Relaxed structures: Sn2Ge5Si

In Sn2Ge5Si, a fraction x of the Si atoms was replaced by C. Every composition used one cell of 16 atoms with 2 of these sites, and the atoms and the lattice relaxed.

Sn2Ge5Si (P1), relaxed in r2SCAN (VASP):
16
Lattice="-6.8677 2.0801 -0.012 -0.0004 8.3189 0.0006 1.2365 -4.16 -7.1063" pbc="T T T"
Ge 1.18 -0.001 -7.075
Ge 1.18 4.159 -7.075
Ge -4.993 -0.001 -5.827
Ge -4.994 4.159 -5.826
Ge -2.544 -0.001 -5.48
Ge -2.545 4.158 -5.479
Sn -1.842 2.079 -4.096
Sn -1.842 6.238 -4.096
Ge -6.132 0.002 -3.577
Ge -6.132 4.161 -3.576
Ge -5.724 2.081 -2.206
Ge -5.724 6.241 -2.206
Sn -3.145 2.08 -1.659
Sn -3.145 6.239 -1.659
Si -2.45 4.159 -0.335
Si -2.45 8.319 -0.335

Sn2Ge5Si (P1), relaxed in PBEsol (GPAW):
16
Lattice="-6.8554 2.0783 -0.0103 -0.0007 8.3111 0 1.2362 -4.1557 -7.1024" pbc="T T T"
Ge 1.186 0 -7.07
Ge 1.186 4.156 -7.07
Ge -4.988 0 -5.823
Ge -4.988 4.156 -5.823
Ge -2.54 0 -5.472
Ge -2.54 4.156 -5.472
Sn -1.834 2.078 -4.089
Sn -1.834 6.233 -4.089
Ge -6.115 0.001 -3.572
Ge -6.116 4.156 -3.572
Ge -5.719 2.078 -2.204
Ge -5.719 6.234 -2.204
Sn -3.143 2.078 -1.661
Sn -3.143 6.234 -1.661
Si -2.444 4.156 -0.34
Si -2.444 8.311 -0.34

Sn2Ge5Si (P1), relaxed in LDA (SIESTA):
16
Lattice="-6.8326 2.0721 -0.0108 -0.0007 8.2861 0.0003 1.2315 -4.1434 -7.0778" pbc="T T T"
Ge 1.179 -0.001 -7.045
Ge 1.179 4.142 -7.045
Ge -4.971 0 -5.803
Ge -4.971 4.143 -5.803
Ge -2.53 0 -5.457
Ge -2.53 4.143 -5.457
Sn -1.831 2.072 -4.075
Sn -1.831 6.215 -4.075
Ge -6.097 0 -3.56
Ge -6.097 4.143 -3.56
Ge -5.699 2.071 -2.196
Ge -5.699 6.215 -2.196
Sn -3.131 2.072 -1.654
Sn -3.131 6.215 -1.653
Si -2.435 4.143 -0.338
Si -2.435 8.287 -0.338

Sn4Ge10SiC (P1), relaxed in PBEsol (GPAW):
16
Lattice="-6.6703 2.0332 -0.0147 0.0003 8.1335 0.0017 1.1974 -4.0682 -6.9763" pbc="T T T"
Ge 1.131 0.003 -6.928
Ge -4.824 4.106 -5.796
Ge -4.934 -0.034 -5.744
Ge -2.318 4.065 -5.617
Ge -2.515 -0.023 -5.389
Sn -1.753 2.033 -4.021
Sn -1.83 6.068 -4.013
Ge -5.976 0.013 -3.511
Ge -5.817 4.065 -3.495
Ge -5.584 2.001 -2.099
Ge -5.524 6.145 -2.129
Sn -3 1.831 -1.506
Sn -2.984 6.307 -1.498
Si -2.402 4.067 -0.352
C -2.372 8.14 -0.332
Ge -0.348 8.136 -0.011

Sn4Ge10SiC (P1), relaxed in LDA (SIESTA):
16
Lattice="-6.6473 2.0283 -0.0159 -0.0001 8.1128 0.0012 1.1923 -4.0574 -6.949" pbc="T T T"
Ge 1.123 0.003 -6.899
Ge -4.808 4.095 -5.772
Ge -4.919 -0.032 -5.722
Ge -2.312 4.055 -5.591
Ge -2.506 -0.021 -5.375
Sn -1.751 2.027 -4.009
Sn -1.823 6.058 -4.003
Ge -5.954 0.014 -3.496
Ge -5.803 4.054 -3.482
Ge -5.563 1.998 -2.092
Ge -5.506 6.127 -2.121
Sn -2.989 1.833 -1.505
Sn -2.974 6.283 -1.497
Si -2.392 4.057 -0.351
C -2.365 8.117 -0.328
Ge -0.343 8.115 -0.008

Sn2Ge5C (P1), relaxed in r2SCAN (VASP):
16
Lattice="-6.5082 1.987 -0.023 -0.0002 7.9473 0.0005 1.16 -3.9741 -6.8729" pbc="T T T"
Ge 0.814 -0.001 -6.869
Ge 0.814 3.973 -6.869
Ge -4.778 -0.001 -5.734
Ge -4.779 3.973 -5.734
Ge -2.305 0 -5.538
Ge -2.305 3.973 -5.538
Sn -1.747 1.986 -3.963
Sn -1.747 5.96 -3.963
Ge -5.7 0.001 -3.458
Ge -5.7 3.975 -3.458
Ge -5.428 1.987 -2.046
Ge -5.428 5.961 -2.046
Sn -2.881 1.987 -1.38
Sn -2.881 5.96 -1.38
C -2.332 3.973 -0.322
C -2.332 7.947 -0.322

Sn2Ge5C (P1), relaxed in PBEsol (GPAW):
16
Lattice="-6.495 1.9814 -0.0228 -0.0003 7.9245 0.0002 1.158 -3.9625 -6.8688" pbc="T T T"
Ge 0.804 0 -6.868
Ge 0.804 3.962 -6.868
Ge -4.766 0 -5.737
Ge -4.767 3.962 -5.737
Ge -2.298 0 -5.539
Ge -2.298 3.963 -5.539
Sn -1.744 1.981 -3.951
Sn -1.745 5.944 -3.951
Ge -5.68 0 -3.459
Ge -5.68 3.962 -3.459
Ge -5.414 1.981 -2.038
Ge -5.415 5.943 -2.038
Sn -2.873 1.981 -1.369
Sn -2.873 5.944 -1.369
C -2.335 3.962 -0.334
C -2.335 7.925 -0.334

Sn2Ge5C (P1), relaxed in LDA (SIESTA):
16
Lattice="-6.4689 1.9778 -0.0243 -0.0004 7.9097 0.0003 1.1516 -3.9552 -6.8441" pbc="T T T"
Ge 0.803 0 -6.838
Ge 0.803 3.955 -6.838
Ge -4.749 0 -5.715
Ge -4.75 3.955 -5.715
Ge -2.29 0 -5.519
Ge -2.291 3.955 -5.519
Sn -1.738 1.977 -3.943
Sn -1.738 5.932 -3.943
Ge -5.66 0 -3.444
Ge -5.661 3.955 -3.444
Ge -5.395 1.977 -2.031
Ge -5.395 5.932 -2.031
Sn -2.863 1.978 -1.377
Sn -2.863 5.933 -1.376
C -2.323 3.955 -0.33
C -2.323 7.91 -0.33
